Relaxed structures: AuSe

Films of AuSe with (010) faces were cut to different thicknesses. Each has the bulk's composition, and bare surfaces. The in-plane lattice was held at the bulk's, and all atoms relaxed.

The (010) surface of AuSe (C2/m), 3.8 Å film, relaxed in PBEsol (VASP):
8
Lattice="6.4499 -0.0603 0 -2.5554 7.3943 0 0 0 14.8776" pbc="T T F"
Au 3.225 -0.03 5.979
Se 0.808 2.313 7.269
Au -1.278 3.697 7.348
Se 3.086 5.021 7.269
Au 0 0 7.53
Se 4.364 1.324 7.609
Se -0.469 6.01 7.609
Au 1.947 3.667 8.899

The (010) surface of AuSe (C2/m), 7.5 Å film, relaxed in PBEsol (VASP):
16
Lattice="6.4499 -0.0603 0 -2.5554 7.3943 0 0 0 18.6329" pbc="T T F"
Se 1.06 2.746 6.636
Au -1.278 3.697 6.641
Se 2.834 4.588 6.636
Au 3.225 -0.03 6.662
Au 0 0 8.044
Se 4.529 1.403 8.134
Se -0.635 5.931 8.134
Au 1.947 3.667 8.825
Au 3.225 -0.03 9.808
Se 0.643 2.234 10.499
Se 3.251 5.1 10.499
Au -1.278 3.697 10.589
Au 0 0 11.992
Se 4.112 0.891 11.997
Au 1.947 3.667 11.97
Se -0.217 6.443 11.997
